Relaxed structures: NbO

In NbO, a fraction x of the Nb atoms was replaced by Sb. Every composition used one cell of 12 atoms with 6 of these sites, and the atoms and the lattice relaxed.

NbSb2O3 (P4/mmm), relaxed in PBEsol:
{"group": "P4/mmm", "cell": {"a": 4.346, "c": 4.792}, "sites": [["Nb", "1c", 0.5, 0.5, 0], ["O", "1b", 0, 0, 0.5], ["O", "2f", 0, 0.5, 0], ["Sb", "2e", 0, 0.5, 0.5]]}

SbO (Pm-3m), relaxed in PBEsol:
{"group": "Pm-3m", "cell": {"a": 4.621}, "sites": [["O", "3d", 0, 0, 0.5], ["Sb", "3c", 0, 0.5, 0.5]]}
